Relaxed structures: Cu2TlSe2

Films of Cu2TlSe2 with (100) faces were cut to different thicknesses. Each has the bulk's composition, and bare surfaces. Indices refer to the conventional cell of the ordered crystal (I4/mmm). The in-plane lattice was held at the bulk's, and all atoms relaxed.

The (100) surface of Cu2TlSe2 (I4/mmm), 3.8 Å film, relaxed in r2SCAN:
10
Lattice="14.309 0 0 0 3.8571 0 0 0 14.8919" pbc="T T F"
Tl 7.155 1.929 6.431
Se 1.901 1.929 6.61
Se 12.408 1.929 6.61
Cu 2.998 0 7.145
Cu 11.311 0 7.145
Cu 4.157 1.929 7.747
Cu 10.152 1.929 7.747
Se 5.254 0 8.282
Se 9.055 0 8.282
Tl 0 0 8.461

The (100) surface of Cu2TlSe2 (I4/mmm), 5.7 Å film, relaxed in r2SCAN:
15
Lattice="14.309 0 0 0 3.8571 0 0 0 16.7839" pbc="T T F"
Se 2.391 1.929 6.116
Se 11.918 1.929 6.116
Tl 7.155 1.929 6.532
Cu 3.465 0 7.004
Cu 10.844 0 7.004
Tl 0 0 8.392
Se 5.376 0 8.392
Se 8.933 0 8.392
Cu 2.413 1.929 8.392
Cu 11.896 1.929 8.392
Cu 3.465 0 9.78
Cu 10.844 0 9.78
Tl 7.155 1.929 10.251
Se 2.391 1.929 10.668
Se 11.918 1.929 10.668

The (100) surface of Cu2TlSe2 (I4/mmm), 7.6 Å film, relaxed in r2SCAN:
20
Lattice="14.309 0 0 0 3.8571 0 0 0 18.6758" pbc="T T F"
Se 2.224 1.929 6.161
Se 12.085 1.929 6.161
Cu 3.313 0 6.81
Cu 10.996 0 6.81
Tl 7.155 1.929 6.859
Tl 0 0 7.69
Cu 3.599 1.929 8.296
Cu 10.71 1.929 8.296
Se 5.108 0 8.404
Se 9.201 0 8.404
Se 2.047 1.929 10.272
Se 12.262 1.929 10.272
Cu 3.556 0 10.38
Cu 10.753 0 10.38
Tl 7.155 1.929 10.986
Tl 0 0 11.817
Cu 3.841 1.929 11.866
Cu 10.468 1.929 11.866
Se 4.93 0 12.514
Se 9.379 0 12.514
